Relaxed structures: Y4CNO2

One point defect at a time was put into Y4CNO2: C vacancy; N interstitial. The perfect cell has 32 atoms. Its lattice was held, and the atoms relaxed.

Y4CNO2 (I4/mmm), relaxed in PBEsol (VASP):
{"group": "I4/mmm", "cell": {"a": 4.863, "c": 9.663}, "sites": [["C", "2a", 0, 0, 0], ["N", "2b", 0, 0, 0.5], ["O", "4d", 0, 0.5, 0.25], ["Y", "4c", 0, 0.5, 0], ["Y", "4e", 0, 0, 0.2518]]}

A neutral C vacancy in Y4CNO2 (I4/mmm), 32-atom cell, relaxed in r2SCAN (VASP):
{"group": "I4/mmm", "cell": {"a": 6.944, "c": 19.479}, "sites": [["C", "2b", 0, 0, 0.5], ["C", "4d", 0, 0.5, 0.25], ["N", "4c", 0, 0.5, 0], ["N", "4e", 0, 0, 0.2481], ["O", "16m", 0.2478, 0.2478, 0.1245], ["Y", "4e", 0, 0, 0.1312], ["Y", "4e", 0, 0, 0.3735], ["Y", "8f", 0.25, 0.25, 0.25], ["Y", "8g", 0, 0.5, 0.1244], ["Y", "8h", 0.2438, 0.2438, 0.5]]}

A neutral C vacancy in Y4CNO2 (I4/mmm), 32-atom cell, relaxed in PBEsol (VASP):
{"group": "I4/mmm", "cell": {"a": 6.877, "c": 19.326}, "sites": [["C", "2b", 0, 0, 0.5], ["C", "4d", 0, 0.5, 0.25], ["N", "4c", 0, 0.5, 0], ["N", "4e", 0, 0, 0.2481], ["O", "16m", 0.2479, 0.2479, 0.1244], ["Y", "4e", 0, 0, 0.1312], ["Y", "4e", 0, 0, 0.3733], ["Y", "8f", 0.25, 0.25, 0.25], ["Y", "8g", 0, 0.5, 0.1242], ["Y", "8h", 0.2442, 0.2442, 0.5]]}

A neutral N interstitial in Y4CNO2 (I4/mmm), 32-atom cell, relaxed in r2SCAN (VASP):
{"group": "I4mm", "cell": {"a": 6.944, "c": 19.479}, "sites": [["C", "2a", 0, 0, 0.2822], ["C", "2a", 0, 0, 0.7508], ["C", "4b", 0, 0.5, 0.4995], ["N", "2a", 0, 0, 0.2151], ["N", "2a", 0, 0, 0.5071], ["N", "2a", 0, 0, 0.9944], ["N", "4b", 0, 0.5, 0.2487], ["O", "8c", 0.2439, 0.2439, 0.878], ["O", "8c", 0.2465, 0.2465, 0.6232], ["Y", "2a", 0, 0, 0.1105], ["Y", "2a", 0, 0, 0.3884], ["Y", "2a", 0, 0, 0.6258], ["Y", "2a", 0, 0, 0.8743], ["Y", "4b", 0, 0.5, 0.1247], ["Y", "4b", 0, 0.5, 0.375], ["Y", "8c", 0.2466, 0.2466, 0.2505], ["Y", "8c", 0.2498, 0.2498, 0.4997]]}

A neutral N interstitial in Y4CNO2 (I4/mmm), 32-atom cell, relaxed in PBEsol (VASP):
{"group": "I4mm", "cell": {"a": 6.877, "c": 19.326}, "sites": [["C", "2a", 0, 0, 0.2823], ["C", "2a", 0, 0, 0.7508], ["C", "4b", 0, 0.5, 0.4995], ["N", "2a", 0, 0, 0.2153], ["N", "2a", 0, 0, 0.5074], ["N", "2a", 0, 0, 0.994], ["N", "4b", 0, 0.5, 0.2487], ["O", "8c", 0.2448, 0.2448, 0.8778], ["O", "8c", 0.247, 0.247, 0.6232], ["Y", "2a", 0, 0, 0.1101], ["Y", "2a", 0, 0, 0.3892], ["Y", "2a", 0, 0, 0.6258], ["Y", "2a", 0, 0, 0.8743], ["Y", "4b", 0, 0.5, 0.125], ["Y", "4b", 0, 0.5, 0.3745], ["Y", "8c", 0.2475, 0.2475, 0.2505], ["Y", "8c", 0.2499, 0.2499, 0.4997]]}
